Relaxed structures: NbCo5

In NbCo5, one Nb atom in 4 was replaced by Zr, Mo or Ta. All runs used one cell of 24 atoms, in which the atoms and the lattice relaxed.

NbCo5 (F-43m), spin-polarized, relaxed in r2SCAN:
{"group": "F-43m", "cell": {"a": 6.601}, "sites": [["Co", "4c", 0.25, 0.25, 0.25], ["Co", "16e", 0.1243, 0.1243, 0.6243], ["Nb", "4a", 0, 0, 0]]}

NbCo5 (F-43m), spin-polarized, relaxed in HSE06:
{"group": "F-43m", "cell": {"a": 6.736}, "sites": [["Co", "4c", 0.25, 0.25, 0.25], ["Co", "16e", 0.1262, 0.1262, 0.6262], ["Nb", "4a", 0, 0, 0]]}

NbCo5 (F-43m), spin-polarized, relaxed in HISS:
{"group": "F-43m", "cell": {"a": 6.875}, "sites": [["Co", "4c", 0.25, 0.25, 0.25], ["Co", "16e", 0.1259, 0.1259, 0.6259], ["Nb", "4a", 0, 0, 0]]}

Zr substituting for Nb in NbCo5 (F-43m), 1 in 4, spin-polarized, relaxed in r2SCAN:
{"group": "P-43m", "cell": {"a": 6.63}, "sites": [["Co", "4e", 0.253, 0.253, 0.253], ["Co", "4e", 0.3759, 0.3759, 0.6241], ["Co", "12i", 0.1263, 0.1263, 0.6206], ["Nb", "3c", 0, 0.5, 0.5], ["Zr", "1a", 0, 0, 0]]}

Zr substituting for Nb in NbCo5 (F-43m), 1 in 4, spin-polarized, relaxed in PBEsol:
{"group": "P-43m", "cell": {"a": 6.541}, "sites": [["Co", "4e", 0.2544, 0.2544, 0.2544], ["Co", "4e", 0.3759, 0.3759, 0.6241], ["Co", "12i", 0.126, 0.126, 0.6204], ["Nb", "3c", 0, 0.5, 0.5], ["Zr", "1a", 0, 0, 0]]}

Zr substituting for Nb in NbCo5 (F-43m), 1 in 4, spin-polarized, relaxed in HSE06:
{"group": "P-43m", "cell": {"a": 6.767}, "sites": [["Co", "4e", 0.2511, 0.2511, 0.2511], ["Co", "4e", 0.3738, 0.3738, 0.6262], ["Co", "12i", 0.1278, 0.1278, 0.6203], ["Nb", "3c", 0, 0.5, 0.5], ["Zr", "1a", 0, 0, 0]]}

Zr substituting for Nb in NbCo5 (F-43m), 1 in 4, spin-polarized, relaxed in HISS:
{"group": "P-43m", "cell": {"a": 6.889}, "sites": [["Co", "4e", 0.2533, 0.2533, 0.2533], ["Co", "4e", 0.3751, 0.3751, 0.6249], ["Co", "12i", 0.1293, 0.1293, 0.6232], ["Nb", "3c", 0, 0.5, 0.5], ["Zr", "1a", 0, 0, 0]]}

Mo substituting for Nb in NbCo5 (F-43m), 1 in 4, spin-polarized, relaxed in r2SCAN (doubtful):
{"group": "P-43m", "cell": {"a": 6.584}, "sites": [["Co", "4e", 0.2476, 0.2476, 0.2476], ["Co", "4e", 0.3758, 0.3758, 0.6242], ["Co", "12i", 0.1233, 0.1233, 0.6265], ["Mo", "1a", 0, 0, 0], ["Nb", "3c", 0, 0.5, 0.5]]}

Mo substituting for Nb in NbCo5 (F-43m), 1 in 4, spin-polarized, relaxed in PBEsol:
{"group": "P-43m", "cell": {"a": 6.491}, "sites": [["Co", "4e", 0.2464, 0.2464, 0.2464], ["Co", "4e", 0.3759, 0.3759, 0.6241], ["Co", "12i", 0.1232, 0.1232, 0.6264], ["Mo", "1a", 0, 0, 0], ["Nb", "3c", 0, 0.5, 0.5]]}

Ta substituting for Nb in NbCo5 (F-43m), 1 in 4, spin-polarized, relaxed in r2SCAN:
{"group": "P-43m", "cell": {"a": 6.597}, "sites": [["Co", "4e", 0.2491, 0.2491, 0.2491], ["Co", "4e", 0.3757, 0.3757, 0.6243], ["Co", "12i", 0.1241, 0.1241, 0.6248], ["Nb", "3c", 0, 0.5, 0.5], ["Ta", "1a", 0, 0, 0]]}

Ta substituting for Nb in NbCo5 (F-43m), 1 in 4, spin-polarized, relaxed in PBEsol:
{"group": "P-43m", "cell": {"a": 6.508}, "sites": [["Co", "4e", 0.2495, 0.2495, 0.2495], ["Co", "4e", 0.3758, 0.3758, 0.6242], ["Co", "12i", 0.124, 0.124, 0.6245], ["Nb", "3c", 0, 0.5, 0.5], ["Ta", "1a", 0, 0, 0]]}

Ta substituting for Nb in NbCo5 (F-43m), 1 in 4, spin-polarized, relaxed in HSE06:
{"group": "P-43m", "cell": {"a": 6.733}, "sites": [["Co", "4e", 0.2475, 0.2475, 0.2475], ["Co", "4e", 0.3732, 0.3732, 0.6268], ["Co", "12i", 0.1259, 0.1259, 0.6241], ["Nb", "3c", 0, 0.5, 0.5], ["Ta", "1a", 0, 0, 0]]}

Ta substituting for Nb in NbCo5 (F-43m), 1 in 4, spin-polarized, relaxed in HISS:
{"group": "P-43m", "cell": {"a": 6.853}, "sites": [["Co", "4e", 0.2487, 0.2487, 0.2487], ["Co", "4e", 0.3741, 0.3741, 0.6259], ["Co", "12i", 0.1272, 0.1272, 0.6266], ["Nb", "3c", 0, 0.5, 0.5], ["Ta", "1a", 0, 0, 0]]}
